Relaxed structures: FeTe

In a sheet of FeTe, every Te atom was replaced by S or Se. Each began in the structure of FeTe, and the atoms and the in-plane lattice relaxed within its symmetry.

A sheet of FeSe, held on the lattice of FeTe, relaxed in PBEsol (VASP) (doubtful):
4
Lattice="3.5513 0 0 0 3.5513 0 0 0 16.6624" pbc="T T F"
Se 0 1.776 6.911
Fe 0 0 8.331
Fe 1.776 1.776 8.331
Se 1.776 0 9.751
